Crystal record: Ba3ZrTi2Se9 (P4mm)

This crystal was modelled from Ba3ZrTi2O9 (P4mm; itself made from BaTiO3 by substitution) by replacing O by Se.

How was it computed?
We optimised the atoms and lattice with plane-wave r2SCAN in VASP, keeping the symmetry. We then ran PBE (Quantum ESPRESSO) on the result. For comparison we relaxed it with PBEsol (VASP) and the machine-learned potential SevenNet-l3i5.

Computing times, on virtual CPUs of a shared server
Method | k-points | One run
r2SCAN (VASP) | 6×6×2 | not given
r2SCAN (GPAW) | 6×6×2 | 52 min on 8 CPUs
PBEsol (VASP) | 6×6×2 | not given
PBE (Quantum ESPRESSO) | 6×6×2 | not given
rSCAN (VASP) | 6×6×2 | not given
SevenNet-l3i5 | n/a | under 1 s on 1 CPU
One run is the wall time to compute the 15-atom cell from scratch, at fixed geometry with those k-points, plus any analysis of its bands, orbitals and charges, which differs between methods.

A machine-learned potential finds that this structure, once disturbed, distorts and gains at least 12 meV per atom. The density of states is a broadened average over interpolated bands, and can be 20% or more from the value at the Fermi level itself.

What does the calculation predict?
Method | Formation energy (eV/atom) | Volume per atom (Å³) | Density of states within 0.4 eV of E_F (states/eV per atom)
r2SCAN | −1.732 | 27.12 | 0.18
PBEsol | −1.497 | 26.05 | 0.27
SevenNet-l3i5 | −1.486 | 27.71 | n/a
PBE | n/a | n/a | 0.25

It has no band gap in r2SCAN, and the states at the Fermi level are mainly Se p and Ti d.

What is known of its stability?
At 0 K, SevenNet-l3i5 finds it unstable, with imaginary vibration at the zone centre (down to 70i cm⁻¹).

Where are the atoms?
data_Ba3ZrTi2Se9
_symmetry_space_group_name_H-M 'P4mm'
_symmetry_Int_Tables_number 99
_cell_length_a 5.118
_cell_length_b 5.118
_cell_length_c 15.525
_cell_angle_alpha 90
_cell_angle_beta 90
_cell_angle_gamma 90
loop_
_atom_site_label
_atom_site_fract_x
_atom_site_fract_y
_atom_site_fract_z
Se1 0 0.5 0.0156
Se2 0 0 0.1845
Se3 0 0.5 0.3471
Se4 0 0 0.531
Se5 0 0.5 0.6895
Se6 0 0 0.8584
Ti1 0 0 0.0323
Ti2 0 0 0.7063
Zr1 0 0 0.3691
Ba1 0.5 0.5 0.1824
Ba2 0.5 0.5 0.535
Ba3 0.5 0.5 0.8565